Trigonal NbW2Se4Te2 from first principles

The starting structure is a calculated one from the Alexandria database (agm004562637).

How was it computed?
We optimised the atoms and lattice with plane-wave r2SCAN+rVV10 in our DFT code, keeping the symmetry. We then ran the hybrid HSE06 (our DFT code) on the result. For comparison we relaxed it with rVV10 (our DFT code).

Computing times, on virtual CPUs of a shared AMD EPYC server
Method | k-points | One run
r2SCAN+rVV10 (our DFT code) | 11×11×2 | 2.5 min on 1 CPU
r2SCAN+rVV10 (VASP) | 11×11×2 | not given
rVV10 (our DFT code) | 11×11×2 | 88 s on 1 CPU
r2SCAN (our DFT code) | 11×11×2 | 82 s on 1 CPU
mBEEF (VASP) | 11×11×2 | not given
HSE06 (our DFT code) | 10×10×2 | 3.1 min on 8 CPUs
PBEsol+DMFT (w2dynamics) | 12×12×2 | not given
One run is the wall time to compute the 9-atom cell from scratch, at fixed geometry with those k-points, plus any analysis of its bands, orbitals and charges, which differs between methods. DMFT's k-points and times are for primitive cells, which can have fewer atoms, and one run covers its bands and all the iterations of its loop.

A machine-learned potential finds that this structure, once disturbed, distorts and gains at least 11 meV per atom. HSE06 tends to make a metal's bands too wide and its moments too large, so a GGA is often nearer to measurement. The density of states is a broadened average over interpolated bands, and can be 20% or more from the value at the Fermi level itself.

Where are the atoms?
The crystal is trigonal (P3m1). Its primitive cell in POSCAR format:
NbW2Se4Te2
1.0
3.3846 0 0
-1.6923 2.9311 0
0 0 21.1524
Se Nb Te W
4 1 2 2
Direct
0 0 0.5899
0 0 0.7446
0.3333 0.6667 0.2825
0.3333 0.6667 0.4372
0 0 0.9992
0.3333 0.6667 0.0924
0.3333 0.6667 0.9061
0 0 0.3599
0.3333 0.6667 0.6672

What does the calculation predict?
Property | r2SCAN+rVV10 | HSE06 | rVV10
Formation energy (eV/atom) | −0.509 | n/a | −0.363
Volume per atom (Å³) | 23.32 | n/a | 23.98
Density of states at E_F (states/eV per atom) | 0.50 | 0.41 | 0.53

It has no band gap in r2SCAN+rVV10, and the states at the Fermi level are mainly Nb d and Te p. It has none in HSE06 either. Dynamical mean-field theory (PBEsol+DMFT in w2dynamics; U = 3 eV and J = 0.48 eV on Nb d; a static U of 3 eV on Se p and 2 eV on Te p) describes the paramagnet at 600 K. Such results depend on U and J, and some true Mott insulators stay metals. The paramagnet is a Fermi liquid. It has a mass enhancement of 1.1 and no large unscreened d moment.